Relaxed structures: PbSiSb2

In PbSiSb2, every Pb atom was replaced by Zn or Sn. Each began in the structure of PbSiSb2, and the atoms and the lattice relaxed within its symmetry.

ZnSiSb2 (R3m), relaxed in PBE+D3(BJ):
{"group": "R3m", "cell": {"a": 4.279, "c": 20.754}, "sites": [["Sb", "3a", 0, 0, 0.371], ["Sb", "3a", 0, 0, 0.8782], ["Si", "3a", 0, 0, 0.4935], ["Zn", "3a", 0, 0, 0.0074]]}
